Relaxed structures: CdZn5S6

In CdZn5S6, every Cd atom was replaced by Mg, Hg or Pb. Each began in the structure of CdZn5S6, and the atoms and the lattice relaxed within its symmetry.

CdZn5S6 (P3m1), relaxed in PBEsol+U (VASP):
{"group": "P3m1", "cell": {"a": 3.782, "c": 18.723}, "sites": [["Cd", "1a", 0, 0, 0.9958], ["S", "1a", 0, 0, 0.3779], ["S", "1a", 0, 0, 0.8622], ["S", "1b", "1/3", "2/3", 0.0563], ["S", "1b", "1/3", "2/3", 0.701], ["S", "1c", "2/3", "1/3", 0.2166], ["S", "1c", "2/3", "1/3", 0.5397], ["Zn", "1a", 0, 0, 0.5], ["Zn", "1b", "1/3", "2/3", 0.1774], ["Zn", "1b", "1/3", "2/3", 0.823], ["Zn", "1c", "2/3", "1/3", 0.3385], ["Zn", "1c", "2/3", "1/3", 0.6616]]}

MgZn5S6 (P3m1), relaxed in PBEsol+U (VASP):
{"group": "P3m1", "cell": {"a": 3.767, "c": 18.559}, "sites": [["Mg", "1a", 0, 0, 0.999], ["S", "1a", 0, 0, 0.3766], ["S", "1a", 0, 0, 0.867], ["S", "1b", "1/3", "2/3", 0.0507], ["S", "1b", "1/3", "2/3", 0.7034], ["S", "1c", "2/3", "1/3", 0.2135], ["S", "1c", "2/3", "1/3", 0.5403], ["Zn", "1a", 0, 0, 0.4999], ["Zn", "1b", "1/3", "2/3", 0.1735], ["Zn", "1b", "1/3", "2/3", 0.8263], ["Zn", "1c", "2/3", "1/3", 0.3365], ["Zn", "1c", "2/3", "1/3", 0.6634]]}

HgZn5S6 (P3m1), relaxed in PBEsol+U (VASP):
{"group": "P3m1", "cell": {"a": 3.784, "c": 18.775}, "sites": [["Hg", "1a", 0, 0, 0.9934], ["S", "1a", 0, 0, 0.3785], ["S", "1a", 0, 0, 0.861], ["S", "1b", "1/3", "2/3", 0.0579], ["S", "1b", "1/3", "2/3", 0.7007], ["S", "1c", "2/3", "1/3", 0.2176], ["S", "1c", "2/3", "1/3", 0.5398], ["Zn", "1a", 0, 0, 0.5001], ["Zn", "1b", "1/3", "2/3", 0.1785], ["Zn", "1b", "1/3", "2/3", 0.8224], ["Zn", "1c", "2/3", "1/3", 0.339], ["Zn", "1c", "2/3", "1/3", 0.6612]]}

HgZn5S6 (P3m1), relaxed in PBE (CP2K):
{"group": "P3m1", "cell": {"a": 3.908, "c": 19.334}, "sites": [["Hg", "1a", 0, 0, 0.995], ["S", "1a", 0, 0, 0.3779], ["S", "1a", 0, 0, 0.8628], ["S", "1b", "1/3", "2/3", 0.0556], ["S", "1b", "1/3", "2/3", 0.7015], ["S", "1c", "2/3", "1/3", 0.2163], ["S", "1c", "2/3", "1/3", 0.54], ["Zn", "1a", 0, 0, 0.5001], ["Zn", "1b", "1/3", "2/3", 0.177], ["Zn", "1b", "1/3", "2/3", 0.8236], ["Zn", "1c", "2/3", "1/3", 0.3382], ["Zn", "1c", "2/3", "1/3", 0.6619]]}

PbZn5S6 (P3m1), unstable to distortion according to a learned potential, relaxed in PBEsol (Quantum ESPRESSO):
{"group": "P3m1", "cell": {"a": 3.823, "c": 19.954}, "sites": [["Pb", "1a", 0, 0, 0.9962], ["S", "1a", 0, 0, 0.3817], ["S", "1a", 0, 0, 0.8446], ["S", "1b", "1/3", "2/3", 0.075], ["S", "1b", "1/3", "2/3", 0.6896], ["S", "1c", "2/3", "1/3", 0.2278], ["S", "1c", "2/3", "1/3", 0.536], ["Zn", "1a", 0, 0, 0.4998], ["Zn", "1b", "1/3", "2/3", 0.1925], ["Zn", "1b", "1/3", "2/3", 0.8073], ["Zn", "1c", "2/3", "1/3", 0.3457], ["Zn", "1c", "2/3", "1/3", 0.6539]]}

PbZn5S6 (P3m1), unstable to distortion according to a learned potential, relaxed in PBEsol+U (VASP):
{"group": "P3m1", "cell": {"a": 3.773, "c": 19.753}, "sites": [["Pb", "1a", 0, 0, 0.9961], ["S", "1a", 0, 0, 0.382], ["S", "1a", 0, 0, 0.8424], ["S", "1b", "1/3", "2/3", 0.0773], ["S", "1b", "1/3", "2/3", 0.6883], ["S", "1c", "2/3", "1/3", 0.2291], ["S", "1c", "2/3", "1/3", 0.5355], ["Zn", "1a", 0, 0, 0.4997], ["Zn", "1b", "1/3", "2/3", 0.1942], ["Zn", "1b", "1/3", "2/3", 0.8056], ["Zn", "1c", "2/3", "1/3", 0.3466], ["Zn", "1c", "2/3", "1/3", 0.653]]}

PbZn5S6 (P3m1), unstable to distortion according to a learned potential, relaxed in PBE (CP2K):
{"group": "P3m1", "cell": {"a": 3.901, "c": 20.346}, "sites": [["Pb", "1a", 0, 0, 0.997], ["S", "1a", 0, 0, 0.3815], ["S", "1a", 0, 0, 0.8442], ["S", "1b", "1/3", "2/3", 0.075], ["S", "1b", "1/3", "2/3", 0.6892], ["S", "1c", "2/3", "1/3", 0.2278], ["S", "1c", "2/3", "1/3", 0.5357], ["Zn", "1a", 0, 0, 0.4999], ["Zn", "1b", "1/3", "2/3", 0.1929], ["Zn", "1b", "1/3", "2/3", 0.807], ["Zn", "1c", "2/3", "1/3", 0.3459], ["Zn", "1c", "2/3", "1/3", 0.6538]]}

MgZn5S6 (P3m1), held on the lattice of CdZn5S6, relaxed in PBEsol (Quantum ESPRESSO):
{"group": "P3m1", "cell": {"a": 3.828, "c": 18.929}, "sites": [["Mg", "1a", 0, 0, 0.9995], ["S", "1a", 0, 0, 0.3764], ["S", "1a", 0, 0, 0.869], ["S", "1b", "1/3", "2/3", 0.0486], ["S", "1b", "1/3", "2/3", 0.7045], ["S", "1c", "2/3", "1/3", 0.2125], ["S", "1c", "2/3", "1/3", 0.5407], ["Zn", "1a", 0, 0, 0.4998], ["Zn", "1b", "1/3", "2/3", 0.1717], ["Zn", "1b", "1/3", "2/3", 0.8276], ["Zn", "1c", "2/3", "1/3", 0.3357], ["Zn", "1c", "2/3", "1/3", 0.6639]]}

MgZn5S6 (P3m1), held on the lattice of CdZn5S6, relaxed in PBEsol+U (VASP):
{"group": "P3m1", "cell": {"a": 3.783, "c": 18.724}, "sites": [["Mg", "1a", 0, 0, 0.9991], ["S", "1a", 0, 0, 0.3767], ["S", "1a", 0, 0, 0.8671], ["S", "1b", "1/3", "2/3", 0.0508], ["S", "1b", "1/3", "2/3", 0.7035], ["S", "1c", "2/3", "1/3", 0.2136], ["S", "1c", "2/3", "1/3", 0.5404], ["Zn", "1a", 0, 0, 0.4997], ["Zn", "1b", "1/3", "2/3", 0.1733], ["Zn", "1b", "1/3", "2/3", 0.8262], ["Zn", "1c", "2/3", "1/3", 0.3364], ["Zn", "1c", "2/3", "1/3", 0.6632]]}

MgZn5S6 (P3m1), held on the lattice of CdZn5S6, relaxed in PBE (CP2K):
{"group": "P3m1", "cell": {"a": 3.904, "c": 19.272}, "sites": [["Mg", "1a", 0, 0, 0.9982], ["S", "1a", 0, 0, 0.3769], ["S", "1a", 0, 0, 0.8685], ["S", "1b", "1/3", "2/3", 0.0474], ["S", "1b", "1/3", "2/3", 0.705], ["S", "1c", "2/3", "1/3", 0.2123], ["S", "1c", "2/3", "1/3", 0.5414], ["Zn", "1a", 0, 0, 0.5005], ["Zn", "1b", "1/3", "2/3", 0.1711], ["Zn", "1b", "1/3", "2/3", 0.8279], ["Zn", "1c", "2/3", "1/3", 0.3359], ["Zn", "1c", "2/3", "1/3", 0.6647]]}
